Computed properties of Li2TcF6 (P-3m1)

Li2TcF6 was modelled from Na2TcF6 (P-3m1) by replacing Na by Li.

How was it computed?
r2SCAN: meta-GGA DFT (VASP), gave the structure
PBEsol: plane-wave DFT (VASP), relaxed for itself
PET-MAD-S 1.6: machine-learned potential, relaxed for itself

Computing times, on virtual CPUs of a shared Intel Xeon server
Method | k-points | One run
r2SCAN (VASP) | 7×7×8 | 7.9 min on 2 CPUs
PBEsol (VASP) | 7×7×8 | 4.8 min on 1 CPU
r2SCAN+rVV10 (VASP) | 7×7×8 | 14 min on 2 CPUs
PET-MAD-S 1.6 | n/a | under 1 s on 1 CPU
One run is the wall time to compute the 9-atom cell from scratch, at fixed geometry with those k-points, plus any analysis of its bands, orbitals and charges, which differs between methods.

An atom moved by 2.1 Å as the cell relaxed, so its bonds may not be those that it was built with. A machine-learned potential finds that this structure, once disturbed, distorts and gains at least 55 meV per atom. The density of states is a broadened average over interpolated bands, and can be 20% or more from the value at the Fermi level itself. A review of the runs doubts the density of states, as the average over energy may be far from the value at the Fermi level itself, and can even change the other way.

Where are the atoms?
{"space_group": "P-3m1 (No. 164)", "abc_angstrom": [5.79, 5.79, 4.795], "angles": [90, 90, 120], "sites": [["F", "6i", 0.3176, 0.1588, 0.2294], ["Li", "2d", 0.6667, 0.3333, 0.2994], ["Tc", "1a", 0, 0, 0]]}

What does the calculation predict?
Formation energy (eV/atom): r2SCAN gives −2.526, PBEsol gives −2.339, PET-MAD-S 1.6 gives −2.514
Volume per atom (Å³): r2SCAN gives 15.47, PBEsol gives 16.56, PET-MAD-S 1.6 gives 16.63
Density of states at E_F (states/eV per atom): r2SCAN gives 1.76, PBEsol gives 1.77

It has no band gap in r2SCAN, and the states at the Fermi level are mainly Tc d. The hybrid HSE06 in the program VASP has no result, as it failed a test of convergence. PBEsol+DMFT in the program w2dynamics has no result, as its moments came out too far above those with which the cell was relaxed.

What is known of its stability?
At 0 K, PET-MAD-S 1.6 finds it unstable, with imaginary vibration at the zone centre (down to 36i cm⁻¹).